RhAgCuAl (F-43m)

This crystal was built from NiAgCuAl (F-43m; itself made from Cu3Al by substitution) by replacing Ni by Rh.

Method
The geometry is from PBEsol (GPAW, 600 eV cutoff) under symmetry constraints. Values from the machine-learned potential SevenNet-0 and PBE (Quantum ESPRESSO) follow a separate relaxation.

Computing times, on virtual CPUs of a shared server
Method | k-points | One run
PBEsol (GPAW) | 10×10×10 | 1.7 min on 2 CPUs
PBE (Quantum ESPRESSO) | 10×10×10 | not given
MS2 (VASP) | 10×10×10 | not given
SevenNet-0 | n/a | under 1 s on 1 CPU
One run is the wall time to compute the 4-atom cell from scratch, at fixed geometry with those k-points, plus any analysis of its bands, orbitals and charges, which differs between methods.

A machine-learned potential finds that this structure, once disturbed, distorts and gains at least 18 meV per atom. The density of states is a broadened average over interpolated bands, and can be 20% or more from the value at the Fermi level itself. The Fermi velocity is from interpolated bands, which at times puts it 10 to 20% too low.

Structure
data_RhAgCuAl
_symmetry_space_group_name_H-M 'F-43m'
_symmetry_Int_Tables_number 216
_cell_length_a 6.076
_cell_length_b 6.076
_cell_length_c 6.076
_cell_angle_alpha 90
_cell_angle_beta 90
_cell_angle_gamma 90
loop_
_atom_site_label
_atom_site_fract_x
_atom_site_fract_y
_atom_site_fract_z
Al1 0 0 0
Rh1 0.25 0.25 0.25
Cu1 0.25 0.25 0.75
Ag1 0 0 0.5

Stability
At 0 K, SevenNet-0 finds it unstable against strain.

Properties
Property | PBEsol | SevenNet-0 | PBE
Formation energy (eV/atom) | −0.226 | −0.266 | −0.213
Volume per atom (Å³) | 14.02 | 14.52 | 14.52
Density of states at E_F (states/eV per atom) | 0.44 | n/a | 0.46
Mean Fermi velocity (10⁵ m/s) | 6.9 | n/a | 6.7

It has no band gap in PBEsol.